Crystal record: V4C3 (Cmmm)

The starting structure is a calculated one from the Alexandria database (agm005533398).

Method
The geometry is from r2SCAN (our DFT code, 500 eV cutoff) under symmetry constraints. Values from PBEsol (our DFT code) follow a separate relaxation.

Computing times, on virtual CPUs of a shared AMD EPYC server
Method | k-points | One run
r2SCAN (our DFT code) | 9×9×14 | 54 s on 1 CPU
PBEsol (our DFT code) | 9×9×14 | 42 s on 1 CPU
SCAN+rVV10 (VASP) | 9×9×14 | not given
r2SCAN+SOC (our DFT code) | 9×9×14 | 62 s on 2 CPUs
HSE06 (our DFT code) | 7×7×11 | 36 s on 4 CPUs
One run is the wall time to compute the 7-atom cell from scratch, at fixed geometry with those k-points, plus any analysis of its bands, orbitals and charges, which differs between methods.

The formation energy's elemental references include diamond-cubic C. The resistivity is only the part that phonons cause in a perfect, ordered crystal, by the Boltzmann equation with harmonic phonons and no thermal expansion. In tests, half of 74 compounds measured 1.1 to 2 times r2SCAN's value, or 1.2 to 2.1 times PBEsol's, in part from their defects. A quarter measured more, carbides often several times as much, and a few about a third less than was computed. The mean over directions is the inverse of the mean conductivity, and is near a polycrystal's value.

Structure
Orthorhombic, Cmmm (No. 65), with a = 5.756 Å, b = 8.238 Å, c = 2.911 Å
C 2c (0, 1/2, 1/2), 4e (1/4, 1/4, 0)
V 4g (0.258, 0, 0), 4j (0, 0.258, 1/2)

Properties
Property | Method and value
Formation energy (eV/atom) | r2SCAN gives −0.629, PBEsol gives −0.582
Volume per atom (Å³) | r2SCAN gives 9.86, PBEsol gives 9.68
Resistivity from phonons at 300 K (mean over directions), in μΩ cm | r2SCAN gives 29.8, PBEsol gives 24.8
Bulk modulus (GPa) | PBEsol gives 261

It has no band gap in r2SCAN, and the states at the Fermi level are mainly V d. It has none in HSE06 either. In GPAW, PBEsol gives a formation energy of −0.534 eV/atom (while in our DFT code it gives −0.582 eV/atom). The tight-binding model GFN1-xTB disagrees on the bulk modulus, giving 173 GPa.

Stability
At 0 K, r2SCAN finds no imaginary vibration in a supercell of 112 atoms.